Relaxed structures: Li2InGaS4

In Li2InGaS4, one Ga atom in 4 was replaced by Ge or Pb. All runs used one cell of 32 atoms, in which the atoms and the lattice relaxed.

Li2InGaS4 (I-4), relaxed in r2SCAN+rVV10:
{"group": "I-4", "cell": {"a": 5.608, "c": 10.721}, "sites": [["Ga", "2c", 0, 0.5, 0.25], ["In", "2b", 0, 0, 0.5], ["Li", "2a", 0, 0, 0], ["Li", "2d", 0, 0.5, 0.75], ["S", "8g", 0.2332, 0.2562, 0.1312]]}

Ge substituting for Ga in Li2InGaS4 (I-4), 1 in 4, relaxed in r2SCAN:
{"group": "I-4", "cell": {"a": 7.981, "c": 21.705}, "sites": [["Ga", "2a", 0, 0, 0], ["Ga", "2b", 0, 0, 0.5], ["Ga", "2c", 0, 0.5, 0.25], ["Ge", "2d", 0, 0.5, 0.75], ["In", "8g", 0.243, 0.253, 0.1235], ["Li", "4e", 0, 0, 0.2517], ["Li", "4f", 0, 0.5, 0.5029], ["Li", "8g", 0.2495, 0.2501, 0.3757], ["S", "8g", 0.0011, 0.7645, 0.5602], ["S", "8g", 0.0018, 0.2509, 0.8115], ["S", "8g", 0.0044, 0.2641, 0.3098], ["S", "8g", 0.008, 0.7596, 0.0572]]}

Ge substituting for Ga in Li2InGaS4 (I-4), 1 in 4, relaxed in PBEsol:
{"group": "I-4", "cell": {"a": 7.933, "c": 21.6}, "sites": [["Ga", "2a", 0, 0, 0], ["Ga", "2b", 0, 0, 0.5], ["Ga", "2c", 0, 0.5, 0.25], ["Ge", "2d", 0, 0.5, 0.75], ["In", "8g", 0.2426, 0.2531, 0.1235], ["Li", "4e", 0, 0, 0.252], ["Li", "4f", 0, 0.5, 0.503], ["Li", "8g", 0.2498, 0.25, 0.3757], ["S", "8g", 0.002, 0.7631, 0.5603], ["S", "8g", 0.0026, 0.2496, 0.8113], ["S", "8g", 0.0057, 0.2628, 0.3098], ["S", "8g", 0.0095, 0.758, 0.0571]]}

Ge substituting for Ga in Li2InGaS4 (I-4), 1 in 4, relaxed in r2SCAN+rVV10:
{"group": "I-4", "cell": {"a": 7.933, "c": 21.628}, "sites": [["Ga", "2a", 0, 0, 0], ["Ga", "2b", 0, 0, 0.5], ["Ga", "2c", 0, 0.5, 0.25], ["Ge", "2d", 0, 0.5, 0.75], ["In", "8g", 0.2427, 0.253, 0.1236], ["Li", "4e", 0, 0, 0.252], ["Li", "4f", 0, 0.5, 0.503], ["Li", "8g", 0.2496, 0.2501, 0.3757], ["S", "8g", 0.0021, 0.7635, 0.5603], ["S", "8g", 0.0029, 0.2497, 0.8114], ["S", "8g", 0.0056, 0.2632, 0.3098], ["S", "8g", 0.0093, 0.7584, 0.0571]]}

Pb substituting for Ga in Li2InGaS4 (I-4), 1 in 4, spin-polarized, relaxed in r2SCAN:
{"group": "I-4", "cell": {"a": 8.015, "c": 21.963}, "sites": [["Ga", "2a", 0, 0, 0], ["Ga", "2b", 0, 0, 0.5], ["Ga", "2c", 0, 0.5, 0.25], ["In", "8g", 0.2358, 0.2574, 0.1212], ["Li", "4e", 0, 0, 0.2522], ["Li", "4f", 0, 0.5, 0.5072], ["Li", "8g", 0.2451, 0.2529, 0.3784], ["Pb", "2d", 0, 0.5, 0.75], ["S", "8g", 0.002, 0.2321, 0.561], ["S", "8g", 0.0025, 0.2274, 0.8189], ["S", "8g", 0.0035, 0.2657, 0.3101], ["S", "8g", 0.0096, 0.7549, 0.0536]]}

Pb substituting for Ga in Li2InGaS4 (I-4), 1 in 4, spin-polarized, relaxed in PBEsol:
{"group": "I-4", "cell": {"a": 7.962, "c": 21.852}, "sites": [["Ga", "2a", 0, 0, 0], ["Ga", "2b", 0, 0, 0.5], ["Ga", "2c", 0, 0.5, 0.25], ["In", "8g", 0.235, 0.257, 0.1214], ["Li", "4e", 0, 0, 0.2532], ["Li", "4f", 0, 0.5, 0.5074], ["Li", "8g", 0.2454, 0.2526, 0.3783], ["Pb", "2d", 0, 0.5, 0.75], ["S", "8g", 0.0014, 0.2335, 0.5612], ["S", "8g", 0.0035, 0.2251, 0.8185], ["S", "8g", 0.0047, 0.2646, 0.3102], ["S", "8g", 0.0113, 0.7534, 0.0536]]}

Pb substituting for Ga in Li2InGaS4 (I-4), 1 in 4, spin-polarized, relaxed in r2SCAN+rVV10 (doubtful):
{"group": "I-4", "cell": {"a": 7.978, "c": 21.855}, "sites": [["Ga", "2a", 0, 0, 0], ["Ga", "2b", 0, 0, 0.5], ["Ga", "2c", 0, 0.5, 0.25], ["In", "8g", 0.2362, 0.2577, 0.1212], ["Li", "4e", 0, 0, 0.2516], ["Li", "4f", 0, 0.5, 0.5074], ["Li", "8g", 0.2441, 0.2526, 0.3785], ["Pb", "2d", 0, 0.5, 0.75], ["S", "8g", 0.0007, 0.2328, 0.561], ["S", "8g", 0.0039, 0.2281, 0.8196], ["S", "8g", 0.0043, 0.2644, 0.3098], ["S", "8g", 0.0105, 0.7539, 0.0536]]}

Pb substituting for Ga in Li2InGaS4 (I-4), 1 in 4, spin-polarized, relaxed in HSE06:
{"group": "I-4", "cell": {"a": 8.022, "c": 21.967}, "sites": [["Ga", "2a", 0, 0, 0], ["Ga", "2b", 0, 0, 0.5], ["Ga", "2c", 0, 0.5, 0.25], ["In", "8g", 0.237, 0.2572, 0.1213], ["Li", "4e", 0, 0, 0.2508], ["Li", "4f", 0, 0.5, 0.5067], ["Li", "8g", 0.2445, 0.2527, 0.3785], ["Pb", "2d", 0, 0.5, 0.75], ["S", "8g", 0.0023, 0.2324, 0.5609], ["S", "8g", 0.0023, 0.2652, 0.31], ["S", "8g", 0.0024, 0.2307, 0.8193], ["S", "8g", 0.0084, 0.7554, 0.0541]]}
